Relaxed structures: ScN

Biaxial strain was applied to ScN in the (001) plane. Positive strain is tensile. The atoms and the rest of the lattice relaxed, so that the only stress is the imposed one.

ScN (Fm-3m), -1.2% biaxial strain in the (001) plane, relaxed in r2SCAN (our DFT code):
{"group": "I4/mmm", "cell": {"a": 3.142, "c": 4.528}, "sites": [["N", "2b", 0, 0, 0.5], ["Sc", "2a", 0, 0, 0]]}

ScN (Fm-3m), -1.2% biaxial strain in the (001) plane, relaxed in PBEsol (our DFT code):
{"group": "I4/mmm", "cell": {"a": 3.12, "c": 4.493}, "sites": [["N", "2b", 0, 0, 0.5], ["Sc", "2a", 0, 0, 0]]}

ScN (Fm-3m), -1.2% biaxial strain in the (001) plane, relaxed in AM05 (VASP):
{"group": "I4/mmm", "cell": {"a": 3.125, "c": 4.5}, "sites": [["N", "2b", 0, 0, 0.5], ["Sc", "2a", 0, 0, 0]]}

ScN (Fm-3m), -2.4% biaxial strain in the (001) plane, relaxed in r2SCAN (our DFT code):
{"group": "I4/mmm", "cell": {"a": 3.104, "c": 4.559}, "sites": [["N", "2b", 0, 0, 0.5], ["Sc", "2a", 0, 0, 0]]}

ScN (Fm-3m), -2.4% biaxial strain in the (001) plane, relaxed in PBEsol (our DFT code):
{"group": "I4/mmm", "cell": {"a": 3.082, "c": 4.522}, "sites": [["N", "2b", 0, 0, 0.5], ["Sc", "2a", 0, 0, 0]]}

ScN (Fm-3m), -2.4% biaxial strain in the (001) plane, relaxed in AM05 (VASP):
{"group": "I4/mmm", "cell": {"a": 3.087, "c": 4.529}, "sites": [["N", "2b", 0, 0, 0.5], ["Sc", "2a", 0, 0, 0]]}

ScN (Fm-3m), -3.6% biaxial strain in the (001) plane, relaxed in r2SCAN (our DFT code):
{"group": "I4/mmm", "cell": {"a": 3.066, "c": 4.591}, "sites": [["N", "2b", 0, 0, 0.5], ["Sc", "2a", 0, 0, 0]]}

ScN (Fm-3m), -3.6% biaxial strain in the (001) plane, relaxed in PBEsol (our DFT code):
{"group": "I4/mmm", "cell": {"a": 3.044, "c": 4.552}, "sites": [["N", "2b", 0, 0, 0.5], ["Sc", "2a", 0, 0, 0]]}

ScN (Fm-3m), -3.6% biaxial strain in the (001) plane, relaxed in AM05 (VASP):
{"group": "I4/mmm", "cell": {"a": 3.049, "c": 4.559}, "sites": [["N", "2b", 0, 0, 0.5], ["Sc", "2a", 0, 0, 0]]}

ScN (Fm-3m), -3.6% biaxial strain in the (001) plane, other dimensions held, relaxed in r2SCAN (our DFT code):
{"group": "I4/mmm", "cell": {"a": 3.066, "c": 4.498}, "sites": [["N", "2b", 0, 0, 0.5], ["Sc", "2a", 0, 0, 0]]}

ScN (Fm-3m), -3.6% biaxial strain in the (001) plane, other dimensions held, relaxed in PBEsol (our DFT code):
{"group": "I4/mmm", "cell": {"a": 3.044, "c": 4.466}, "sites": [["N", "2b", 0, 0, 0.5], ["Sc", "2a", 0, 0, 0]]}

ScN (Fm-3m), -3.6% biaxial strain in the (001) plane, other dimensions held, relaxed in AM05 (VASP):
{"group": "I4/mmm", "cell": {"a": 3.049, "c": 4.473}, "sites": [["N", "2b", 0, 0, 0.5], ["Sc", "2a", 0, 0, 0]]}
